Relaxed structures: ScInAl2O6

In ScInAl2O6, one Al atom in 8 (site 2 of 2) was replaced by Zn or Ga. All runs used one cell of 40 atoms, in which the atoms and the lattice relaxed.

Zn substituting for Al (site 2 of 2) in ScInAl2O6 (R3), 1 in 8, spin-polarized, relaxed in PBEsol (VASP):
{"group": "R3", "cell": {"a": 10.268, "c": 13.391}, "sites": [["Al", "3a", 0, 0, 0.647], ["Al", "9b", 0, 0.4998, 0.1506], ["Al", "9b", 0.0019, 0.5, 0.6477], ["In", "3a", 0, 0, 0.3648], ["In", "9b", 0.0032, 0.5022, 0.3681], ["O", "9b", 0.0288, 0.3574, 0.5751], ["O", "9b", 0.03, 0.8578, 0.5769], ["O", "9b", 0.0331, 0.6746, 0.0813], ["O", "9b", 0.0355, 0.1865, 0.0773], ["O", "9b", 0.1403, 0.4677, 0.0793], ["O", "9b", 0.1455, 0.6732, 0.5778], ["O", "9b", 0.1594, 0.0291, 0.7449], ["O", "9b", 0.1675, 0.1472, 0.2494], ["Sc", "3a", 0, 0, 0.8636], ["Sc", "9b", 0.1665, 0.3347, 0.1981], ["Zn", "3a", 0, 0, 0.1459]]}

Ga substituting for Al (site 2 of 2) in ScInAl2O6 (R3), 1 in 8, relaxed in PBEsol (VASP):
{"group": "R3", "cell": {"a": 10.249, "c": 13.328}, "sites": [["Al", "3a", 0, 0, 0.6476], ["Al", "9b", 0.0004, 0.4999, 0.6477], ["Al", "9b", 0.1668, 0.3335, 0.4838], ["Ga", "3a", 0, 0, 0.1485], ["In", "3a", 0, 0, 0.3688], ["In", "9b", 0.0021, 0.5016, 0.3689], ["O", "9b", 0.0291, 0.3576, 0.5758], ["O", "9b", 0.0301, 0.8583, 0.5766], ["O", "9b", 0.0344, 0.6747, 0.0801], ["O", "9b", 0.0349, 0.18, 0.0777], ["O", "9b", 0.1396, 0.4661, 0.079], ["O", "9b", 0.1439, 0.6725, 0.5771], ["O", "9b", 0.1592, 0.0286, 0.7451], ["O", "9b", 0.1639, 0.1424, 0.2459], ["Sc", "3a", 0, 0, 0.865], ["Sc", "9b", 0.1673, 0.3357, 0.1989]]}
